Crystal record: Cs2K3CuBi2 (R3m)

Cs2K3CuBi2 was built from Cs5CuBi2 (R-3m) by replacing 60% of the Cs by K in an ordered pattern.

How was it computed?
Structure relaxed by HSE06 in the program VASP. Relaxed separately: r2SCAN (VASP) and the machine-learned potential PET-OMat-S.

Computing times, on virtual CPUs of a shared Intel Xeon server
Method | k-points | One run
HSE06 (VASP) | 3×3×3 | 8.4 min on 16 CPUs
r2SCAN (VASP) | 4×4×4 | 3.5 min on 4 CPUs
r2SCANh (VASP) | 3×3×3 | 5.7 min on 16 CPUs
PET-OMat-S | n/a | under 1 s on 1 CPU
One run is the wall time to compute the 8-atom cell from scratch, at fixed geometry with those k-points, plus any analysis of its bands, orbitals and charges, which differs between methods. Semilocal runs correct the energies, forces and stresses of HSE06 (VASP) for a coarse k-mesh, and a single run's time leaves them out.

Spin-orbit coupling is left out of the properties listed below, though the crystal holds Bi. The HSE06 k-mesh is coarse, which can put its gap about 0.05 eV off.

Where are the atoms?
Trigonal, R3m (No. 160, hexagonal axes), with a = 6.243 Å, c = 29.496 Å
Cu 3a (0, 0, 0.4964)
Cs 3a (0, 0, 0.0018), 3a (0, 0, 0.1412)
K 3a (0, 0, 0.8677), 3a (0, 0, 0.7179), 3a (0, 0, 0.2824)
Bi 3a (0, 0, 0.5842), 3a (0, 0, 0.4083)

What does the calculation predict?
Property | HSE06 | r2SCAN | PET-OMat-S
Band gap (eV) | 0.89 | 0.86 | n/a
Formation energy (eV/atom) | −0.384 | −0.434 | −0.295
Volume per atom (Å³) | 41.48 | 40.70 | 42.33
Bulk modulus (GPa) | n/a | n/a | 12
Harmonic-mean electron mass (m_e) | n/a | 0.174 | n/a

In HSE06 the gap is indirect; the conduction edge is mainly Bi s and Cu d. LDA in the program GPAW disagrees on the band gap, giving 0.25 eV. BEEF-vdW typically makes a semiconductor's gap 0.9 eV too narrow. BEEF-vdW in the program VASP disagrees on the band gap, giving 0.29 eV. mBJ in the program VASP has no result, as it failed a test of convergence.

What is known of its stability?
At 0 K, PBEsol in the program VASP finds no imaginary vibration at the zone centre. Its HSE06 energy of mixing from Cs5CuBi2 and K5CuBi2 in the R-3m structure is −11 meV/atom.